Relaxed structures: ZnS

In ZnS, every Zn atom was replaced by Mg, Cu or Cd. Each began in the structure of ZnS, and the atoms and the lattice relaxed within its symmetry.

CuS (P63mc), relaxed in LDA (VASP):
{"group": "P6_3mc", "cell": {"a": 3.55, "c": 18.023}, "sites": [["Cu", "2a", 0, 0, 0.0012], ["Cu", "2b", "1/3", "2/3", 0.1687], ["Cu", "2b", "1/3", "2/3", 0.8346], ["S", "2a", 0, 0, 0.1236], ["S", "2b", "1/3", "2/3", 0.2905], ["S", "2b", "1/3", "2/3", 0.9564]]}
